Computed properties of Al4WC5 (R-3m)

This crystal was built from Zr4WC5 (R-3m) by replacing Zr by Al.

Method
PBEsol: plane-wave DFT (VASP), gave the structure
MACE-MPA-0: machine-learned potential, relaxed for itself

Computing times, on virtual CPUs of a shared server
Method | k-points | One run
PBEsol (VASP) | 11×11×11 | 3 min on 2 CPUs
MACE-MPA-0 | n/a | under 1 s on 1 CPU
One run is the wall time to compute the 10-atom cell from scratch, at fixed geometry with those k-points, plus any analysis of its bands, orbitals and charges, which differs between methods.

The density of states is a broadened average over interpolated bands, and can be 20% or more from the value at the Fermi level itself. The formation energy's elemental references include diamond-cubic C.

Structure
The crystal is trigonal, R-3m (No. 166, hexagonal axes), with a = 2.963 Å, c = 38.310 Å. Its sites are C 6c (0, 0, 0.4002), 3a (0, 0, 0), 6c (0, 0, 0.2003); Al 6c (0, 0, 0.0979), 6c (0, 0, 0.3000); W 3b (0, 0, 1/2).

Stability
At 0 K, MACE-MPA-0 finds it unstable against strain. In PBEsol it is unstable against its elements.

Properties
Property | Method and value
Formation energy (eV/atom) | PBEsol gives 0.305, MACE-MPA-0 gives 0.293
Volume per atom (Å³) | PBEsol gives 9.71, MACE-MPA-0 gives 10.02
Density of states at E_F (states/eV per atom) | PBEsol gives 0.42

It has no band gap in PBEsol, and the states at the Fermi level are mainly C p and W d.